Relaxed structures: TiNb2Ga4

Films of TiNb2Ga4 with (101) faces were cut to different thicknesses. Each has the bulk's composition, and bare surfaces. Indices refer to the conventional cell of the ordered crystal (I4/mmm). The in-plane lattice was held at the bulk's, and all atoms relaxed.

TiNb2Ga4 (I4/mmm), relaxed in PBEsol:
{"group": "I4/mmm", "cell": {"a": 6.451, "c": 5.503}, "sites": [["Ga", "8h", 0.2016, 0.2016, 0.5], ["Nb", "4d", 0, 0.5, 0.25], ["Ti", "2a", 0, 0, 0]]}

The (101) surface of TiNb2Ga4 (I4/mmm), 4.2 Å film, relaxed in r2SCAN:
7
Lattice="5.3575 0.0001 0 -1.4292 5.1634 0 0 0 15.4983" pbc="T T F"
Ga 1.645 0.394 6.563
Nb 4.333 0.78 6.65
Ga 3.988 3.473 6.563
Ti 1.429 2.989 7.749
Nb 5.313 0.034 8.849
Ga 2.643 0.42 8.935
Ga 4.228 2.504 8.935

The (101) surface of TiNb2Ga4 (I4/mmm), 4.2 Å film, relaxed in PBEsol:
7
Lattice="5.3268 0 0 -1.4211 5.1337 0 0 0 15.4983" pbc="T T F"
Ga 1.641 0.404 6.561
Ga 3.954 3.444 6.561
Nb 4.308 0.775 6.67
Ti 1.421 2.971 7.749
Nb 5.282 0.034 8.829
Ga 2.622 0.405 8.937
Ga 4.215 2.499 8.937

The (101) surface of TiNb2Ga4 (I4/mmm), 8.4 Å film, relaxed in r2SCAN:
14
Lattice="5.3575 0.0001 0 -1.4292 5.1634 0 0 0 19.6848" pbc="T T F"
Ga 1.649 0.393 6.5
Ga 3.99 3.47 6.5
Nb 4.275 0.824 6.635
Ti 1.44 2.98 7.623
Nb -1.289 5.057 8.816
Ga 2.818 0.272 8.9
Ga 4.418 2.375 8.9
Ga 1.299 1.428 10.785
Ga 2.899 3.53 10.785
Nb 0.22 3.909 10.869
Ti 4.277 0.822 12.062
Nb 1.443 2.979 13.05
Ga 1.727 0.333 13.185
Ga 4.068 3.41 13.185

The (101) surface of TiNb2Ga4 (I4/mmm), 8.4 Å film, relaxed in PBEsol:
14
Lattice="5.3268 0 0 -1.4211 5.1337 0 0 0 19.6848" pbc="T T F"
Ga 1.645 0.403 6.524
Ga 3.956 3.44 6.524
Nb 4.257 0.814 6.669
Ti 1.438 2.959 7.681
Nb -1.274 5.022 8.824
Ga 2.813 0.266 8.921
Ga 4.4 2.351 8.921
Ga 1.284 1.429 10.764
Ga 2.871 3.515 10.764
Nb 0.21 3.893 10.861
Ti 4.247 0.822 12.004
Nb 1.428 2.966 13.016
Ga 1.729 0.34 13.161
Ga 4.039 3.377 13.161

The (101) surface of TiNb2Ga4 (I4/mmm), 12.6 Å film, relaxed in r2SCAN:
21
Lattice="5.3575 0.0001 0 -1.4292 5.1634 0 0 0 23.8714" pbc="T T F"
Ga 1.661 0.379 6.494
Ga 4.007 3.461 6.494
Nb 4.277 0.822 6.609
Ti 1.463 2.963 7.693
Nb -1.272 5.044 8.805
Ga 2.833 0.272 8.902
Ga 4.422 2.36 8.902
Ga 1.308 1.451 10.691
Ga 2.879 3.516 10.691
Nb 0.192 3.93 10.883
Ti 4.288 0.814 11.936
Nb 1.597 2.861 12.988
Ga 1.91 0.177 13.181
Ga 4.267 3.275 13.181
Ga 0.385 1.355 14.97
Ga 2.725 4.431 14.97
Nb 3.061 1.747 15.066
Ti 0.327 3.828 16.179
Nb 4.299 0.806 17.262
Ga 1.557 1.249 17.378
Ga 3.14 3.33 17.378

The (101) surface of TiNb2Ga4 (I4/mmm), 12.6 Å film, relaxed in PBEsol:
21
Lattice="5.3268 0 0 -1.4211 5.1337 0 0 0 23.8714" pbc="T T F"
Ga 1.645 0.397 6.522
Ga 3.962 3.442 6.522
Nb 4.251 0.819 6.654
Ti 1.458 2.943 7.746
Nb -1.263 5.013 8.823
Ga 2.82 0.266 8.925
Ga 4.401 2.345 8.925
Ga 1.291 1.444 10.7
Ga 2.858 3.505 10.7
Nb 0.189 3.909 10.884
Ti 4.263 0.809 11.936
Nb 1.59 2.843 12.987
Ga 1.909 0.174 13.171
Ga 4.247 3.247 13.171
Ga 0.38 1.352 14.947
Ga 2.704 4.407 14.947
Nb 3.041 1.739 15.049
Ti 0.32 3.809 16.126
Nb 4.276 0.8 17.217
Ga 1.555 1.221 17.349
Ga 3.144 3.309 17.349
